K2MgZrSeS3 (Pm)

This crystal was built from K2MgZrS4 (P2/m) by replacing 25% of the S by Se in an ordered pattern.

How was it computed?
The geometry is from r2SCAN (VASP, 450 eV cutoff) under symmetry constraints. Single-point runs followed with G0W0@r2SCAN (VASP). Values from PBEsol (VASP) follow a separate relaxation.

Computing times, on virtual CPUs of a shared Intel Xeon server
Method | k-points | One run
r2SCAN (VASP) | 4×7×4 | not given
PBEsol (VASP) | 4×7×4 | not given
SCAN (GPAW) | 4×7×4 | 13 min on 2 CPUs
MVS (VASP) | 4×7×4 | not given
PBEsol0 (VASP) | 2×4×2 | not given
HSE06 (VASP) | 2×4×2 | not given
G0W0@r2SCAN (VASP) | 2×4×2 | not given
QSGW (VASP) | 2×3×1 | not given
One run is the wall time to compute the 8-atom cell from scratch, at fixed geometry with those k-points, plus any analysis of its bands, orbitals and charges, which differs between methods.

The G0W0@r2SCAN gap is rough, as its basis and k-mesh aren't fully converged. The formation energy's elemental references include the S8 molecule.

What does the calculation predict?
Band gap (eV): r2SCAN gives 1.29, G0W0@r2SCAN gives 2.38, PBEsol gives 0.90
Formation energy (eV/atom): r2SCAN gives −1.676, PBEsol gives −1.452
Volume per atom (Å³): r2SCAN gives 23.86, PBEsol gives 23.27
Bulk modulus (GPa): r2SCAN gives 48, PBEsol gives 47

In r2SCAN the gap is direct; the valence edge is mainly Se p and S p; the conduction edge is mainly Zr d. QSGW tends to overestimate gaps. The self-consistent QSGW in the program VASP gives a band gap of 2.60 eV.

What is known of its stability?
At 0 K, PBEsol finds no imaginary vibration at the zone centre.

Where are the atoms?
{"space_group": "Pm (No. 6)", "abc_angstrom": [6.75, 3.862, 7.667], "angles": [90, 107.2, 90], "sites": [["Mg", "1b", 0.9918, 0.5, 0.4955], ["Se", "1a", 0.2365, 0, 0.6964], ["S", "1a", 0.7639, 0, 0.31], ["S", "1b", 0.2787, 0.5, 0.3033], ["S", "1b", 0.7206, 0.5, 0.691], ["K", "1a", 0.9962, 0, 0.0023], ["K", "1b", 0.5092, 0.5, 0.0062], ["Zr", "1a", 0.503, 0, 0.4954]]}